Relaxed structures: PtNi3

Shear strain was applied to PtNi3 between [1-100] and [0001]. The strain is the decrease of the right angle between them, in hundredths of a radian. Indices refer to the conventional cell of the ordered crystal (R-3m). On the cubic axes of the simpler crystal in which Ni and Pt aren't told apart, [0001] is of the type <111> and [1-100] is of the type <211>. Only the atoms relaxed in the strained cells.

PtNi3 (R-3m), spin-polarized, relaxed in vdW-DF2 (VASP):
{"group": "R-3m", "cell": {"a": 2.722, "c": 25.372}, "sites": [["Ni", "3a", 0, 0, 0], ["Ni", "6c", 0, 0, 0.2558], ["Pt", "3b", 0, 0, 0.5]]}

PtNi3 (R-3m), spin-polarized, relaxed in HISS (our DFT code) (doubtful):
{"group": "R-3m", "cell": {"a": 2.646, "c": 25.466}, "sites": [["Ni", "3a", 0, 0, 0], ["Ni", "6c", 0, 0, 0.2522], ["Pt", "3b", 0, 0, 0.5]]}

PtNi3 (R-3m), spin-polarized, relaxed in HSE06 (our DFT code):
{"group": "R-3m", "cell": {"a": 2.618, "c": 25.41}, "sites": [["Ni", "3a", 0, 0, 0], ["Ni", "6c", 0, 0, 0.2535], ["Pt", "3b", 0, 0, 0.5]]}

PtNi3 (R-3m), +1.5% shear strain between [1-100] and [0001], spin-polarized, relaxed in r2SCAN (our DFT code):
{"group": "C2/m", "cell": {"a": 4.527, "b": 2.613, "c": 8.336, "beta": 99.57}, "sites": [["Ni", "2a", 0, 0, 0], ["Ni", "4i", 0.2453, 0.5, 0.2357], ["Pt", "2d", 0, 0.5, 0.5]]}

PtNi3 (R-3m), +1.5% shear strain between [1-100] and [0001], spin-polarized, relaxed in PBEsol (our DFT code):
{"group": "C2/m", "cell": {"a": 4.502, "b": 2.599, "c": 8.249, "beta": 99.62}, "sites": [["Ni", "2a", 0, 0, 0], ["Ni", "4i", 0.2447, 0.5, 0.235], ["Pt", "2d", 0, 0.5, 0.5]]}

PtNi3 (R-3m), +1.5% shear strain between [1-100] and [0001], spin-polarized, relaxed in vdW-DF2 (VASP):
{"group": "C2/m", "cell": {"a": 4.714, "b": 2.722, "c": 8.58, "beta": 99.69}, "sites": [["Ni", "2a", 0, 0, 0], ["Ni", "4i", 0.243, 0.5, 0.2327], ["Pt", "2d", 0, 0.5, 0.5]]}

PtNi3 (R-3m), +1.5% shear strain between [1-100] and [0001], spin-polarized, relaxed in HSE06 (our DFT code) (doubtful):
{"group": "C2/m", "cell": {"a": 4.551, "b": 2.627, "c": 8.549, "beta": 99.36}, "sites": [["Ni", "2a", 0, 0, 0], ["Ni", "4i", 0.2499, 0.5, 0.2412], ["Pt", "2d", 0, 0.5, 0.5]]}

PtNi3 (R-3m), +3% shear strain between [1-100] and [0001], spin-polarized, relaxed in r2SCAN (our DFT code):
{"group": "C2/m", "cell": {"a": 4.527, "b": 2.613, "c": 8.314, "beta": 98.73}, "sites": [["Ni", "2a", 0, 0, 0], ["Ni", "4i", 0.2454, 0.5, 0.2357], ["Pt", "2d", 0, 0.5, 0.5]]}

PtNi3 (R-3m), +3% shear strain between [1-100] and [0001], spin-polarized, relaxed in PBEsol (our DFT code):
{"group": "C2/m", "cell": {"a": 4.502, "b": 2.599, "c": 8.227, "beta": 98.79}, "sites": [["Ni", "2a", 0, 0, 0], ["Ni", "4i", 0.2443, 0.5, 0.235], ["Pt", "2d", 0, 0.5, 0.5]]}

PtNi3 (R-3m), +3% shear strain between [1-100] and [0001], spin-polarized, relaxed in vdW-DF2 (VASP):
{"group": "C2/m", "cell": {"a": 4.715, "b": 2.722, "c": 8.558, "beta": 98.86}, "sites": [["Ni", "2a", 0, 0, 0], ["Ni", "4i", 0.2418, 0.5, 0.2326], ["Pt", "2d", 0, 0.5, 0.5]]}

PtNi3 (R-3m), +4.5% shear strain between [1-100] and [0001], spin-polarized, relaxed in r2SCAN (our DFT code):
{"group": "C2/m", "cell": {"a": 4.528, "b": 2.613, "c": 8.293, "beta": 97.9}, "sites": [["Ni", "2a", 0, 0, 0], ["Ni", "4i", 0.2454, 0.5, 0.2356], ["Pt", "2d", 0, 0.5, 0.5]]}

PtNi3 (R-3m), +4.5% shear strain between [1-100] and [0001], spin-polarized, relaxed in PBEsol (our DFT code):
{"group": "C2/m", "cell": {"a": 4.503, "b": 2.599, "c": 8.206, "beta": 97.95}, "sites": [["Ni", "2a", 0, 0, 0], ["Ni", "4i", 0.244, 0.5, 0.2349], ["Pt", "2d", 0, 0.5, 0.5]]}

PtNi3 (R-3m), +4.5% shear strain between [1-100] and [0001], spin-polarized, relaxed in vdW-DF2 (VASP):
{"group": "C2/m", "cell": {"a": 4.715, "b": 2.722, "c": 8.535, "beta": 98.02}, "sites": [["Ni", "2a", 0, 0, 0], ["Ni", "4i", 0.2406, 0.5, 0.2325], ["Pt", "2d", 0, 0.5, 0.5]]}
